Orthorhombic PtNiCu2Al4 from first principles

The starting structure is that of NiAl (Pm-3m), with 1/2 of the Ni replaced by Cu and 1/4 of the Ni replaced by Pt in one ordered arrangement.

How was it computed?
The geometry is from PBE (Quantum ESPRESSO, 45 Ry cutoff) under symmetry constraints. Values from the machine-learned potential PET-OMat-S follow a separate relaxation.

Computing times, on virtual CPUs of a shared server
Method | k-points | One run
PBE (Quantum ESPRESSO) | 12×9×5 | 3.3 min on 8 CPUs
r2SCAN (VASP) | 12×9×5 | not given
PET-OMat-S | n/a | under 1 s on 1 CPU
One run is the wall time to compute the 8-atom cell from scratch, at fixed geometry with those k-points, plus any analysis of its bands, orbitals and charges, which differs between methods.

The properties listed below are for a state with no moment on Ni. The density of states is a broadened average over interpolated bands, and can be 20% or more from the value at the Fermi level itself. The k-mesh alone can make changes of about 3% in the density of states, so its trend here is hardly resolved.

Where are the atoms?
The crystal is orthorhombic, Pmm2 (No. 25), with a = 3.089 Å, b = 4.162 Å, c = 8.345 Å. Its sites are Al 1c (1/2, 0, 0.248), 1d (1/2, 1/2, 0.486), 1c (1/2, 0, 0.758), 1d (1/2, 1/2, 0.005); Ni 1b (0, 1/2, 0.239); Cu 1a (0, 0, 0.003), 1b (0, 1/2, 0.755); Pt 1a (0, 0, 0.507).

What does the calculation predict?
Property | Method and value
Formation energy (eV/atom) | PBE gives −0.497, PET-OMat-S gives −0.504
Volume per atom (Å³) | PBE gives 13.41, PET-OMat-S gives 13.37
Bulk modulus (GPa) | PET-OMat-S gives 141
Density of states at E_F (states/eV per atom) | PBE gives 0.25

It has no band gap in PBE. The force field EAM has no result, as it relaxes the parent to another structure.

What is known of its stability?
At 0 K, PET-OMat-S finds no imaginary vibration in a supercell of 64 atoms.